Relaxed structures: Ag2In

Superlattices of Ag2In and Ag2Ga were built with (001) interfaces. Each has n planes of In and then n of Ga, and n was varied. Indices refer to the conventional cell of the ordered crystal (Cmcm). On the hexagonal axes of the simpler crystal in which In and Ag aren't told apart, (001) is of the type {0001}. Each stands free: its atoms and lattice relaxed, so the two kinds of layer share one in-plane lattice. The two pure crystals are given unstrained, in the same structure.

Ag2In (Cmcm), relaxed in r2SCAN:
{"group": "Cmcm", "cell": {"a": 9.009, "b": 5.239, "c": 4.811}, "sites": [["Ag", "8g", 0.171, 0.1716, 0.25], ["In", "4c", 0, 0.3129, 0.75]]}

Ag2In (Cmcm), relaxed in PBEsol:
{"group": "Cmcm", "cell": {"a": 8.892, "b": 5.168, "c": 4.778}, "sites": [["Ag", "8g", 0.1707, 0.1729, 0.25], ["In", "4c", 0, 0.3111, 0.75]]}

Ag2In (Cmcm), relaxed in HSE06:
{"group": "Cmcm", "cell": {"a": 9.056, "b": 5.266, "c": 4.843}, "sites": [["Ag", "8g", 0.1706, 0.1724, 0.25], ["In", "4c", 0, 0.3132, 0.75]]}

Ag2In (Cmcm), relaxed in HSEsol:
{"group": "Cmcm", "cell": {"a": 8.898, "b": 5.177, "c": 4.78}, "sites": [["Ag", "8g", 0.1702, 0.1724, 0.25], ["In", "4c", 0, 0.3135, 0.75]]}

Ag4InGa (Amm2), 1 + 1 superlattice, relaxed in PBEsol:
{"group": "Amm2", "cell": {"a": 4.678, "b": 8.676, "c": 5.143}, "sites": [["Ag", "4d", 0, 0.1717, 0.1646], ["Ag", "4e", 0.5, 0.1655, 0.8235], ["Ga", "2a", 0, 0, 0.6975], ["In", "2b", 0.5, 0, 0.3262]]}

Ag4InGa (Amm2), 1 + 1 superlattice, relaxed in HSE06:
{"group": "Amm2", "cell": {"a": 4.734, "b": 8.85, "c": 5.236}, "sites": [["Ag", "4d", 0, 0.1652, 0.1759], ["Ag", "4e", 0.5, 0.1712, 0.8346], ["Ga", "2b", 0.5, 0, 0.3072], ["In", "2a", 0, 0, 0.6718]]}

Ag4InGa (Amm2), 1 + 1 superlattice, relaxed in HSEsol:
{"group": "Amm2", "cell": {"a": 4.668, "b": 8.701, "c": 5.153}, "sites": [["Ag", "4d", 0, 0.165, 0.1759], ["Ag", "4e", 0.5, 0.1711, 0.835], ["Ga", "2b", 0.5, 0, 0.3066], ["In", "2a", 0, 0, 0.6716]]}

Ag4InGa (C2/m), 2 + 2 superlattice, relaxed in PBEsol:
{"group": "C2/m", "cell": {"a": 5.064, "b": 8.709, "c": 9.453, "beta": 90.25}, "sites": [["Ag", "8j", 0.1729, 0.1679, 0.3791], ["Ag", "8j", 0.177, 0.1672, 0.8703], ["Ga", "4i", 0.1865, 0.5, 0.3813], ["In", "4i", 0.1815, 0.5, 0.87]]}

Ag4InGa (C2/m), 2 + 2 superlattice, relaxed in HSE06:
{"group": "C2/m", "cell": {"a": 5.194, "b": 8.843, "c": 9.534, "beta": 90.21}, "sites": [["Ag", "8j", 0.1724, 0.168, 0.8789], ["Ag", "8j", 0.1744, 0.1668, 0.3707], ["Ga", "4i", 0.1819, 0.5, 0.8817], ["In", "4i", 0.1771, 0.5, 0.3695]]}

Ag4InGa (C2/m), 2 + 2 superlattice, relaxed in HSEsol:
{"group": "C2/m", "cell": {"a": 5.105, "b": 8.709, "c": 9.401, "beta": 90.21}, "sites": [["Ag", "8j", 0.1723, 0.1677, 0.8789], ["Ag", "8j", 0.1743, 0.1666, 0.3707], ["Ga", "4i", 0.182, 0.5, 0.8815], ["In", "4i", 0.177, 0.5, 0.3697]]}

Ag2Ga (Cmcm), relaxed in r2SCAN:
{"group": "Cmcm", "cell": {"a": 8.685, "b": 5.042, "c": 4.631}, "sites": [["Ag", "8g", 0.1644, 0.1775, 0.25], ["Ga", "4c", 0, 0.3269, 0.75]]}

Ag2Ga (Cmcm), relaxed in PBEsol:
{"group": "Cmcm", "cell": {"a": 8.601, "b": 4.953, "c": 4.62}, "sites": [["Ag", "8g", 0.1645, 0.1789, 0.75], ["Ga", "4c", 0, 0.3216, 0.25]]}

Ag2Ga (Cmcm), relaxed in HSE06:
{"group": "Cmcm", "cell": {"a": 8.766, "b": 5.079, "c": 4.647}, "sites": [["Ag", "8g", 0.1642, 0.1784, 0.25], ["Ga", "4c", 0, 0.325, 0.75]]}

Ag2Ga (Cmcm), relaxed in HSEsol:
{"group": "Cmcm", "cell": {"a": 8.628, "b": 4.995, "c": 4.582}, "sites": [["Ag", "8g", 0.1641, 0.1784, 0.25], ["Ga", "4c", 0, 0.3244, 0.75]]}
